Relaxed structures: BaCoO3

In BaCoO3, one Co atom in 6 (site 1 of 2) was replaced by Mn or Ir. All runs used one cell of 30 atoms, in which the atoms and the lattice relaxed.

BaCoO3 (R-3m), spin-polarized, relaxed in PBEsol:
{"group": "R-3m", "cell": {"a": 5.561, "c": 20.58}, "sites": [["Ba", "3a", 0, 0, 0], ["Ba", "6c", 0, 0, 0.2219], ["Co", "3b", 0, 0, 0.5], ["Co", "6c", 0, 0, 0.3825], ["O", "9e", 0, 0.5, 0], ["O", "18h", 0.0397, 0.5198, 0.2253]]}

Mn substituting for Co (site 1 of 2) in BaCoO3 (R-3m), 1 in 6, spin-polarized, relaxed in PBEsol:
{"group": "C2", "cell": {"a": 9.653, "b": 5.573, "c": 14.089, "beta": 103.19}, "sites": [["Ba", "4c", 0.1392, 0.25, 0.918], ["Ba", "4c", 0.1393, 0.7499, 0.4173], ["Ba", "4c", 0.2491, 0.7499, 0.7483], ["Co", "2a", 0, 0.7501, 0], ["Co", "4c", 0.0591, 0.75, 0.1763], ["Co", "4c", 0.0593, 0.2499, 0.6789], ["Mn", "2b", 0, 0.2499, 0.5], ["O", "4c", 0.0013, 0.5011, 0.2504], ["O", "4c", 0.0014, 0.9984, 0.2506], ["O", "4c", 0.1028, 0.53, 0.0878], ["O", "4c", 0.1028, 0.9701, 0.0879], ["O", "4c", 0.1035, 0.028, 0.5889], ["O", "4c", 0.1035, 0.4719, 0.5889], ["O", "4c", 0.1171, 0.7501, 0.9118], ["O", "4c", 0.1186, 0.25, 0.4113], ["O", "4c", 0.2498, 0.7497, 0.2499]]}

Ir substituting for Co (site 1 of 2) in BaCoO3 (R-3m), 1 in 6, spin-polarized, relaxed in PBEsol:
{"group": "R-3m", "cell": {"a": 5.608, "c": 41.677}, "sites": [["Ba", "6c", 0, 0, 0.1418], ["Ba", "6c", 0, 0, 0.2483], ["Ba", "6c", 0, 0, 0.3617], ["Co", "3b", 0, 0, 0.5], ["Co", "6c", 0, 0, 0.0628], ["Co", "6c", 0, 0, 0.4418], ["Ir", "3a", 0, 0, 0], ["O", "18h", 0.0058, 0.5029, 0.2488], ["O", "18h", 0.0225, 0.5113, 0.6375], ["O", "18h", 0.0379, 0.5189, 0.1381]]}

Ir substituting for Co (site 1 of 2) in BaCoO3 (R-3m), 1 in 6, spin-polarized, relaxed in r2SCAN (doubtful):
{"group": "R-3m", "cell": {"a": 5.68, "c": 41.969}, "sites": [["Ba", "6c", 0, 0, 0.1433], ["Ba", "6c", 0, 0, 0.2483], ["Ba", "6c", 0, 0, 0.3604], ["Co", "3b", 0, 0, 0.5], ["Co", "6c", 0, 0, 0.0649], ["Co", "6c", 0, 0, 0.4415], ["Ir", "3a", 0, 0, 0], ["O", "18h", 0.0067, 0.5034, 0.2491], ["O", "18h", 0.0238, 0.5119, 0.6382], ["O", "18h", 0.0437, 0.5218, 0.1378]]}
